MnV5Co8Ga2 (Amm2)

MnV5Co8Ga2 was modelled from Mn3Co4Ga (I4/mmm) by replacing 83.3% of the Mn by V in an ordered pattern.

How was it computed?
Structure relaxed by r2SCAN in the program VASP. Relaxed separately: PBEsol (VASP).

Computing times, on virtual CPUs of a shared Intel Xeon server
Method | k-points | One run
r2SCAN (VASP) | 6×5×6 | 11 min on 16 CPUs
PBEsol (VASP) | 6×5×6 | 2.7 min on 16 CPUs
One run is the wall time to compute the 16-atom cell from scratch, at fixed geometry with those k-points, plus any analysis of its bands, orbitals and charges, which differs between methods.

r2SCAN tends to overstate a metal's moments. The formation energy's elemental references include antiferromagnetic fcc Mn. The density of states is a broadened average over interpolated bands, and can be 20% or more from the value at the Fermi level itself. The spins were started parallel, and another order may lie lower.

Where are the atoms?
data_MnV5Co8Ga2
_symmetry_space_group_name_H-M 'Amm2'
_symmetry_Int_Tables_number 38
_cell_length_a 5.754
_cell_length_b 5.74
_cell_length_c 11.474
_cell_angle_alpha 90
_cell_angle_beta 90
_cell_angle_gamma 90
loop_
_atom_site_label
_atom_site_fract_x
_atom_site_fract_y
_atom_site_fract_z
V1 0 0 0.9994
V2 0.5 0 0.4989
V3 0 0 0.7447
Mn1 0.5 0 0.2461
V4 0.5 0 0.7562
V5 0 0 0.2546
Co1 0.2501 0.2512 0.3734
Co2 0.2492 0.2549 0.1263
Ga1 0 0 0.4993
Ga2 0.5 0 0.0021

What does the calculation predict?
Formation energy (eV/atom): r2SCAN gives −0.252, PBEsol gives −0.197
Spin moment per atom (μB): r2SCAN gives 0.87, PBEsol gives 0.84
Volume per atom (Å³): r2SCAN gives 11.84, PBEsol gives 11.51
Density of states within 0.4 eV of E_F (states/eV per atom): r2SCAN gives 0.54, PBEsol gives 0.95

It has no band gap in r2SCAN, and the states at the Fermi level are mainly V d and Co d. The machine-learned potential SevenNet-l3i5 has no result, as it relaxes the crystal to another structure.

What is known of its stability?
Its r2SCAN energy of mixing from Mn3Co4Ga and V3Co4Ga in the I4/mmm structure is −15 meV/atom.